Relaxed structures: SrRuO3

Biaxial strain was applied to SrRuO3 in the (100) plane. Positive strain is tensile. Indices refer to the conventional cell of the ordered crystal (I4/mcm). The atoms and the rest of the lattice relaxed, so that the only stress is the imposed one.

SrRuO3 (I4/mcm), -1.2% biaxial strain in the (100) plane, spin-polarized, relaxed in r2SCAN (VASP):
{"group": "Ibam", "cell": {"a": 5.456, "b": 5.586, "c": 7.897}, "sites": [["O", "4a", 0, 0, 0.25], ["O", "8j", 0.2061, 0.2921, 0], ["Ru", "4c", 0, 0, 0], ["Sr", "4b", 0, 0.5, 0.25]]}

SrRuO3 (I4/mcm), -1.2% biaxial strain in the (100) plane, spin-polarized, relaxed in PBEsol (VASP) (doubtful):
{"group": "Ibam", "cell": {"a": 5.423, "b": 5.556, "c": 7.816}, "sites": [["O", "4a", 0, 0, 0.25], ["O", "8j", 0.2037, 0.2943, 0], ["Ru", "4c", 0, 0, 0], ["Sr", "4b", 0, 0.5, 0.25]]}

SrRuO3 (I4/mcm), +1.2% biaxial strain in the (100) plane, spin-polarized, relaxed in r2SCAN (VASP):
{"group": "Ibam", "cell": {"a": 5.464, "b": 5.589, "c": 8.088}, "sites": [["O", "4a", 0, 0, 0.25], ["O", "8j", 0.2038, 0.2945, 0], ["Ru", "4c", 0, 0, 0], ["Sr", "4b", 0, 0.5, 0.25]]}

SrRuO3 (I4/mcm), +1.2% biaxial strain in the (100) plane, spin-polarized, relaxed in PBEsol (VASP):
{"group": "Ibam", "cell": {"a": 5.426, "b": 5.555, "c": 8.005}, "sites": [["O", "4a", 0, 0, 0.25], ["O", "8j", 0.2017, 0.2963, 0], ["Ru", "4c", 0, 0, 0], ["Sr", "4b", 0, 0.5, 0.25]]}

SrRuO3 (I4/mcm), +2.4% biaxial strain in the (100) plane, spin-polarized, relaxed in r2SCAN (VASP):
{"group": "Ibam", "cell": {"a": 5.409, "b": 5.655, "c": 8.184}, "sites": [["O", "4a", 0, 0, 0.25], ["O", "8j", 0.202, 0.2945, 0], ["Ru", "4c", 0, 0, 0], ["Sr", "4b", 0, 0.5, 0.25]]}

SrRuO3 (I4/mcm), +2.4% biaxial strain in the (100) plane, spin-polarized, relaxed in PBEsol (VASP):
{"group": "Ibam", "cell": {"a": 5.367, "b": 5.62, "c": 8.1}, "sites": [["O", "4a", 0, 0, 0.25], ["O", "8j", 0.1998, 0.2963, 0.5], ["Ru", "4c", 0, 0, 0], ["Sr", "4b", 0, 0.5, 0.25]]}

SrRuO3 (I4/mcm), +2.4% biaxial strain in the (100) plane, other dimensions held, spin-polarized, relaxed in r2SCAN (VASP):
{"group": "Ibam", "cell": {"a": 5.523, "b": 5.655, "c": 8.184}, "sites": [["O", "4a", 0, 0, 0.25], ["O", "8j", 0.2058, 0.2925, 0], ["Ru", "4c", 0, 0, 0], ["Sr", "4b", 0, 0.5, 0.25]]}

SrRuO3 (I4/mcm), +2.4% biaxial strain in the (100) plane, other dimensions held, spin-polarized, relaxed in PBEsol (VASP):
{"group": "Ibam", "cell": {"a": 5.489, "b": 5.62, "c": 8.1}, "sites": [["O", "4a", 0, 0, 0.25], ["O", "8j", 0.2034, 0.2947, 0], ["Ru", "4c", 0, 0, 0], ["Sr", "4b", 0, 0.5, 0.25]]}
